Relaxed structures: CaPd2

One point defect at a time was put into CaPd2: Ca vacancy; Pd vacancy. The perfect cell has 24 atoms. Its lattice was held, and the atoms relaxed.

A neutral Ca vacancy in CaPd2 (Fd-3m), 24-atom cell, relaxed in PBEsol (VASP):
{"group": "P-43m", "cell": {"a": 7.607}, "sites": [["Ca", "3d", 0, 0, 0.5], ["Ca", "4e", 0.2805, 0.2805, 0.2805], ["Pd", "4e", 0.1233, 0.1233, 0.8767], ["Pd", "12i", 0.1198, 0.3712, 0.6288]]}

A neutral Pd vacancy in CaPd2 (Fd-3m), 24-atom cell, relaxed in PBEsol (VASP):
{"group": "R-3m", "cell": {"a": 10.759, "c": 13.176}, "sites": [["Ca", "6c", 0, 0, 0.3753], ["Ca", "18h", 0.0004, 0.5002, 0.3754], ["Pd", "9e", 0, 0.5, 0], ["Pd", "18g", 0, 0.2513, 0.5], ["Pd", "18h", 0.0823, 0.1646, 0.1647]]}
